Relaxed structures: Rh2CoAl3

In Rh2CoAl3, every Rh atom was replaced by Ni, Cu, Ru or Pt. Each began in the structure of Rh2CoAl3, and the atoms and the lattice relaxed within its symmetry.

Rh2CoAl3 (P4/mmm), spin-polarized, relaxed in PBEsol (VASP):
{"group": "P4/mmm", "cell": {"a": 2.933, "c": 8.743}, "sites": [["Al", "1d", 0.5, 0.5, 0.5], ["Al", "2h", 0.5, 0.5, 0.155], ["Co", "1a", 0, 0, 0], ["Rh", "2g", 0, 0, 0.3287]]}

Ni2CoAl3 (P4/mmm), relaxed in PBEsol (VASP):
{"group": "P4/mmm", "cell": {"a": 2.826, "c": 8.697}, "sites": [["Al", "1d", 0.5, 0.5, 0.5], ["Al", "2h", 0.5, 0.5, 0.1638], ["Co", "1a", 0, 0, 0], ["Ni", "2g", 0, 0, 0.3314]]}

Cu2CoAl3 (P4/mmm), spin-polarized, relaxed in PBEsol (VASP):
{"group": "P4/mmm", "cell": {"a": 2.905, "c": 8.77}, "sites": [["Al", "1d", 0.5, 0.5, 0.5], ["Al", "2h", 0.5, 0.5, 0.1534], ["Co", "1a", 0, 0, 0], ["Cu", "2g", 0, 0, 0.3274]]}

Ru2CoAl3 (P4/mmm), relaxed in PBEsol (VASP):
{"group": "P4/mmm", "cell": {"a": 2.938, "c": 8.768}, "sites": [["Al", "1d", 0.5, 0.5, 0.5], ["Al", "2h", 0.5, 0.5, 0.1595], ["Co", "1a", 0, 0, 0], ["Ru", "2g", 0, 0, 0.327]]}

Pt2CoAl3 (P4/mmm), relaxed in PBEsol (VASP):
{"group": "P4/mmm", "cell": {"a": 2.826, "c": 9.969}, "sites": [["Al", "1d", 0.5, 0.5, 0.5], ["Al", "2h", 0.5, 0.5, 0.1435], ["Co", "1a", 0, 0, 0], ["Pt", "2g", 0, 0, 0.3229]]}

Pt2CoAl3 (P4/mmm), held on the lattice of Rh2CoAl3, spin-polarized, relaxed in PBEsol (VASP):
{"group": "P4/mmm", "cell": {"a": 2.933, "c": 8.743}, "sites": [["Al", "1d", 0.5, 0.5, 0.5], ["Al", "2h", 0.5, 0.5, 0.1481], ["Co", "1a", 0, 0, 0], ["Pt", "2g", 0, 0, 0.325]]}
